TiW2B6 (R-3m)

This crystal was derived from MnB2 (P6/mmm) by replacing 33.3% of the Mn by Ti in an ordered pattern, then replacing Mn by W.

Method
The geometry is from PBE (Quantum ESPRESSO, 50 Ry cutoff) under symmetry constraints. Values from the machine-learned potential SevenNet-l3i5 and PBEsol (our DFT code) follow a separate relaxation.

Computing times, on virtual CPUs of a shared Intel Xeon (Granite Rapids) server
Method | k-points | One run
PBE (Quantum ESPRESSO) | 7×7×7 | 1.7 min on 2 CPUs
PBEsol (our DFT code) | 7×7×7 | not given
r2SCAN (VASP) | 7×7×7 | not given
SevenNet-l3i5 | n/a | under 1 s on 1 CPU
One run is the wall time to compute the 9-atom cell from scratch, at fixed geometry with those k-points, plus any analysis of its bands, orbitals and charges, which differs between methods.

The density of states is a broadened average over interpolated bands, and can be 20% or more from the value at the Fermi level itself.

Structure
The crystal is trigonal (R-3m). Its primitive cell in POSCAR format:
TiW2B6
1.0
3.2772 2.6331 -1.5202
3.2772 0 3.0405
3.2772 -2.6331 -1.5202
B Ti W
6 1 2
Direct
0.8305 0.1695 0.5
0.1695 0.5 0.8305
0.5 0.8305 0.1695
0.5 0.1695 0.8305
0.8305 0.5 0.1695
0.1695 0.8305 0.5
0 0 0
0.3225 0.3225 0.3225
0.6775 0.6775 0.6775

Properties
Formation energy (eV/atom): PBE gives −0.459, SevenNet-l3i5 gives −0.479, PBEsol gives −0.522
Volume per atom (Å³): PBE gives 8.75, SevenNet-l3i5 gives 8.83, PBEsol gives 8.56
Bulk modulus (GPa): PBEsol gives 303
Density of states at E_F (states/eV per atom): PBE gives 0.40, PBEsol gives 0.40
Shear modulus (GPa): PBEsol gives 185
Debye temperature from elasticity (K): PBEsol gives 683

It has no band gap in PBE, and the states at the Fermi level are mainly W d and Ti d.

Stability
At 0 K, PBEsol finds no imaginary vibration at the zone centre, though SevenNet-l3i5 finds it unstable against strain.